ZrTi5Zn2In4 (I4mm)

ZrTi5Zn2In4 was derived from Zr3ZnIn2 (P4/mmm) by replacing 83.3% of the Zr by Ti in an ordered pattern.

Method
We optimised the atoms and lattice with plane-wave r2SCAN in our DFT code, keeping the symmetry. We then ran LDA (VASP) on the result. For comparison we relaxed it with PBEsol (our DFT code) and the machine-learned potential PET-OMat-S.

Computing times, on virtual CPUs of a shared AMD EPYC server
Method | k-points | One run
r2SCAN (our DFT code) | 7×7×7 | 1.8 min on 1 CPU
PBEsol (our DFT code) | 7×7×7 | 65 s on 1 CPU
LDA (VASP) | 7×7×7 | not given
r2SCAN+SOC (our DFT code) | 7×7×7 | 2.2 min on 2 CPUs
PET-OMat-S | n/a | under 1 s on 1 CPU
One run is the wall time to compute the 12-atom cell from scratch, at fixed geometry with those k-points, plus any analysis of its bands, orbitals and charges, which differs between methods.

The density of states is a broadened average over interpolated bands, and can be 20% or more from the value at the Fermi level itself.

Structure
data_ZrTi5Zn2In4
_symmetry_space_group_name_H-M 'I4mm'
_symmetry_Int_Tables_number 107
_cell_length_a 4.205
_cell_length_b 4.205
_cell_length_c 24.723
_cell_angle_alpha 90
_cell_angle_beta 90
_cell_angle_gamma 90
loop_
_atom_site_label
_atom_site_fract_x
_atom_site_fract_y
_atom_site_fract_z
Zn1 0 0.5 0.2465
Ti1 0 0 0.0015
Ti2 0 0 0.5026
Ti3 0 0 0.1757
Ti4 0 0 0.6746
Ti5 0 0 0.3226
Zr1 0 0 0.8233
In1 0 0.5 0.0878
In2 0 0.5 0.4156

Stability
At 0 K, r2SCAN finds no imaginary vibration at the zone centre. Its r2SCAN energy of mixing from Zr3ZnIn2 and Ti3ZnIn2 in the P4/mmm structure is +6 meV/atom.

Properties
Property | r2SCAN | PBEsol | PET-OMat-S | LDA
Formation energy (eV/atom) | −0.255 | −0.231 | −0.186 | n/a
Volume per atom (Å³) | 18.21 | 17.73 | 18.54 | n/a
Bulk modulus (GPa) | n/a | 112 | 95 | n/a
Density of states within 0.4 eV of E_F (states/eV per atom) | 0.83 | 0.90 | n/a | 0.94
Shear modulus (GPa) | n/a | 57 | 46 | n/a
Debye temperature from elasticity (K) | n/a | 359 | 326 | n/a

It has no band gap in r2SCAN, and the states at the Fermi level are mainly Ti d.